Relaxed structures: Hf4AgIn

Films of Hf4AgIn with (100) faces were cut to different thicknesses. Each has the bulk's composition, and bare surfaces. Indices refer to the conventional cell of the ordered crystal (C2/m). On the tetragonal axes of the simpler crystal in which Ag and In aren't told apart, (100) is of the type {001}. The in-plane lattice was held at the bulk's, and all atoms relaxed.

The (100) surface of Hf4AgIn (C2/m), 5.8 Å film, relaxed in PBE (GPAW):
6
Lattice="3.3127 0 0 0 6.7457 0 0 0 16.9436" pbc="T T F"
Hf 0 0.058 6.623
Hf 0 3.334 6.623
Ag 1.656 1.696 8.472
In 1.656 5.069 8.472
Hf 0 0.058 10.321
Hf 0 3.334 10.321

The (100) surface of Hf4AgIn (C2/m), 11.6 Å film, relaxed in PBE (GPAW):
12
Lattice="3.3127 0 0 0 6.7457 0 0 0 22.7682" pbc="T T F"
Hf 0 3.571 6.54
Hf 0 6.72 6.791
Ag 1.656 1.922 8.317
In 1.656 4.98 8.61
Hf 0 0.179 10.301
Hf 0 3.259 10.548
Hf 1.656 5.203 12.22
Hf 1.656 1.538 12.467
In 0 3.482 14.158
Ag 0 6.54 14.451
Hf 1.656 1.742 15.977
Hf 1.656 4.891 16.228

The (100) surface of Hf4AgIn (C2/m), 17.5 Å film, relaxed in PBE (GPAW):
18
Lattice="3.3127 0 0 0 6.7457 0 0 0 28.5927" pbc="T T F"
Hf 0 3.277 6.56
Hf 0 0.085 6.674
In 1.656 4.992 8.416
Ag 1.656 1.802 8.532
Hf 0 0.062 10.344
Hf 0 3.348 10.495
Hf 1.656 5.164 12.342
Hf 1.656 1.614 12.385
Ag 0 0.02 14.296
In 0 3.393 14.296
Hf 1.656 5.172 16.207
Hf 1.656 1.622 16.251
Hf 0 3.437 18.098
Hf 0 6.724 18.249
Ag 1.656 4.983 20.061
In 1.656 1.793 20.176
Hf 0 6.7 21.919
Hf 0 3.508 22.033
